RbInSeS (P2/m)

RbInSeS was built from NaRhS2 (R-3m) by replacing Na by Rb, then replacing Rh by In, then replacing 50% of the S by Se in an ordered pattern.

VASP relaxed the cell in HSE06, with PBE PAW potentials (S, Se, Rb_sv, In_d), a 450 eV cutoff, Gaussian smearing of 0.02 eV, 25% exact exchange screened at 0.2 1/Å, and energies, forces and stresses corrected to twice the k-points along each axis by r2SCAN's change. That geometry also served for G0W0@r2SCAN (VASP). A copy was also relaxed with r2SCAN (VASP).

Computing times, on virtual CPUs of a shared AMD EPYC server
Method | k-points | One run
HSE06 (VASP) | 4×3×2 | not given
r2SCAN (VASP) | 6×4×3 | not given
rSCAN (GPAW) | 6×4×3 | 5.4 min on 6 CPUs
MN15 (VASP) | 4×2×2 | not given
G0W0@r2SCAN (VASP) | 5×3×2 | not given
One run is the wall time to compute the 8-atom cell from scratch, at fixed geometry with those k-points, plus any analysis of its bands, orbitals and charges, which differs between methods. Semilocal runs correct the energies, forces and stresses of HSE06 (VASP) for a coarse k-mesh, and a single run's time leaves them out.

The G0W0@r2SCAN gap is rough, as its basis and k-mesh aren't fully converged. The formation energy's elemental references include the S8 molecule. The HSE06 k-mesh is coarse, which can put its gap about 0.05 eV off.

The crystal is monoclinic (P2/m). Its primitive cell in extended XYZ format, in Å:
8
Lattice="-2.01 3.4815 0 -6.018 -3.4745 0.0004 2.0056 1.1579 7.7678" pbc="T T T"
Rb 0 0 0
Rb -4.014 0.004 0
Se -0.001 -0.001 5.372
Se -4.011 -2.316 2.396
S -4.018 0.001 5.28
S -2.004 1.164 2.488
In -0.002 2.32 3.884
In -2.006 -1.158 3.884

Property | HSE06 | G0W0@r2SCAN | r2SCAN
Band gap (eV) | 2.25 | 2.49 | 1.86
Formation energy (eV/atom) | −0.937 | n/a | −1.051
Volume per atom (Å³) | 27.12 | n/a | 27.22
Harmonic-mean electron mass (m_e) | 0.190 | n/a | 0.197

In HSE06 the gap is indirect. AK13 in the program VASP disagrees on the harmonic-mean electron mass, giving 0.571 m_e. LDA in the program GPAW disagrees on the band gap, giving 1.08 eV.

At 0 K, the machine-learned potential SevenNet-l3i5 finds no imaginary vibration in a supercell of 16 atoms. Its HSE06 energy of mixing from RbInS2 and RbInSe2 in the R-3m structure is +14 meV/atom.